Monoclinic MgCd4S3Se2 from first principles

This crystal was modelled from PbCd4S3Se2 (C2/m; itself made from CdS by substitution) by replacing Pb by Mg.

How was it computed?
Structure relaxed by r2SCAN in the program VASP. Also run on that structure: the hybrid HSE06 (VASP). Relaxed separately: PBEsol (VASP) and the machine-learned potential PET-OMat-S.

Computing times, on virtual CPUs of a shared Intel Xeon server
Method | k-points | One run
r2SCAN (VASP) | 8×8×8 | 2.8 min on 8 CPUs
PBEsol (VASP) | 8×8×8 | 2.9 min on 4 CPUs
HSE06 (VASP) | 5×5×5 | 73 min on 16 CPUs
PET-OMat-S | n/a | under 1 s on 1 CPU
One run is the wall time to compute the 10-atom cell from scratch, at fixed geometry with those k-points, plus any analysis of its bands, orbitals and charges, which differs between methods.

The formation energy's elemental references include the S8 molecule. The density of states is a broadened average over interpolated bands, and can be 20% or more from the value at the Fermi level itself.

What does the calculation predict?
Property | Method and value
Band gap (eV) | r2SCAN gives 0.53, HSE06 gives 0.93, PBEsol gives 0.00
Formation energy (eV/atom) | r2SCAN gives −0.849, PBEsol gives −0.669, PET-OMat-S gives −0.652
Volume per atom (Å³) | r2SCAN gives 20.91, PBEsol gives 20.38, PET-OMat-S gives 21.44
Bulk modulus (GPa) | PET-OMat-S gives 67
Density of states at E_F (states/eV per atom) | PBEsol gives 0.05

In r2SCAN the gap is nearly direct; the valence edge is mainly Se p and S p; the conduction edge is mainly Cd s.

What is known of its stability?
At 0 K, PET-OMat-S finds no imaginary vibration in a supercell of 40 atoms.

Where are the atoms?
Monoclinic, C2/m (No. 12), with a = 12.915 Å, b = 3.888 Å, c = 9.544 Å, β = 119.2°
S 4i (0.5955, 0, 0.404), 2a (0, 0, 0)
Se 4i (0.1980, 0, 0.792)
Cd 4i (0.1941, 0, 0.306), 4i (0.4041, 0, 0.101)
Mg 2c (0, 0, 1/2)